Crystal record: Cu3In2Sn (Amm2)

The starting structure is that of In (I4/mmm), with 1/2 of the In replaced by Cu and 1/6 of the In replaced by Sn in one ordered arrangement.

How was it computed?
We optimised the atoms and lattice with plane-wave r2SCAN in VASP, keeping the symmetry. For comparison we relaxed it with PBEsol (GPAW) and the machine-learned potential SevenNet-0.

Computing times, on virtual CPUs of a shared Intel Xeon server
Method | k-points | One run
r2SCAN (VASP) | 9×10×10 | not given
r2SCAN (GPAW) | 9×10×10 | 4.2 min on 8 CPUs
PBEsol (GPAW) | 9×10×10 | 2.2 min on 6 CPUs
SevenNet-0 | n/a | under 1 s on 1 CPU
One run is the wall time to compute the 6-atom cell from scratch, at fixed geometry with those k-points, plus any analysis of its bands, orbitals and charges, which differs between methods.

A machine-learned potential finds that this structure, once disturbed, distorts and gains at least 77 meV per atom. The density of states is a broadened average over interpolated bands, and can be 20% or more from the value at the Fermi level itself. The k-mesh alone can make changes of about 3% in the density of states, so its trend here is hardly resolved.

Where are the atoms?
Orthorhombic, Amm2 (No. 38), with a = 4.221 Å, b = 4.223 Å, c = 12.288 Å
Cu 2a (0, 0, 0.9899), 2b (1/2, 0, 0.4919), 2b (1/2, 0, 0.8813)
In 2b (1/2, 0, 0.1376), 2a (0, 0, 0.6501)
Sn 2a (0, 0, 0.3493)

What does the calculation predict?
Method | Formation energy (eV/atom) | Volume per atom (Å³) | Density of states at E_F (states/eV per atom)
r2SCAN | 0.159 | 18.25 | 0.35
PBEsol | 0.118 | 17.63 | 0.36
SevenNet-0 | 0.102 | 18.58 | n/a

It has no band gap in r2SCAN.

What is known of its stability?
At 0 K, SevenNet-0 finds it unstable, with imaginary vibration at the zone centre (down to 30i cm⁻¹). In r2SCAN it is unstable against its elements.